Hexagonal Zr6Ga2P from first principles

This crystal was built from Zr6Al2P (P-62m) by replacing Al by Ga.

Method
Our DFT code relaxed the cell in r2SCAN, with our DFT code's soft PAW datasets, plane waves to 500 eV, Gaussian smearing of 0.1 eV. A copy was also relaxed with the hybrid HSE06 (our DFT code).

Computing times, on virtual CPUs of a shared AMD EPYC server
Method | k-points | One run
r2SCAN (our DFT code) | 5×5×9 | 63 s on 1 CPU
rMS-RPBEl (VASP) | 5×5×9 | not given
r2SCAN+D3(BJ) (our DFT code) | 5×5×9 | 51 s on 1 CPU
HSE06 (our DFT code) | 5×5×9 | 62 s on 6 CPUs
One run is the wall time to compute the 9-atom cell from scratch, at fixed geometry with those k-points, plus any analysis of its bands, orbitals and charges, which differs between methods.

The formation energy's elemental references include orthorhombic P. The resistivity is only the part that phonons cause in a perfect, ordered crystal, by the Boltzmann equation with harmonic phonons and no thermal expansion. In tests, half of 74 compounds measured 1.1 to 2 times r2SCAN's value, or 1.2 to 2.1 times PBEsol's, in part from their defects. A quarter measured more, carbides often several times as much, and a few about a third less than was computed. With a mean free path under about 3 nm a real metal's resistivity begins to saturate. That is left out, and may be why PBEsol puts titanium's and vanadium's about 25% high. Vanadium's is 60% high in r2SCAN, which makes its coupling too strong. The mean over directions is the inverse of the mean conductivity, and is near a polycrystal's value. HSE06 tends to make a metal's bands too wide and its moments too large, so a GGA is often nearer to measurement.

Structure
data_Zr6Ga2P
_symmetry_space_group_name_H-M 'P-62m'
_symmetry_Int_Tables_number 189
_cell_length_a 7.461
_cell_length_b 7.461
_cell_length_c 3.738
_cell_angle_alpha 90
_cell_angle_beta 90
_cell_angle_gamma 120
loop_
_atom_site_label
_atom_site_fract_x
_atom_site_fract_y
_atom_site_fract_z
Ga1 0.3333 0.6667 0
P1 0 0 0.5
Zr1 0 0.7452 0
Zr2 0 0.3965 0.5

Properties
Property | Method and value
Formation energy (eV/atom) | r2SCAN gives −0.789, HSE06 gives −0.805
Volume per atom (Å³) | r2SCAN gives 20.02, HSE06 gives 19.90
Resistivity from phonons at 300 K (mean over directions), in μΩ cm | r2SCAN gives 58.0

It has no band gap in r2SCAN, and the states at the Fermi level are mainly Zr d. It has none in HSE06 either.

Stability
At 0 K, r2SCAN finds no imaginary vibration in a supercell of 144 atoms.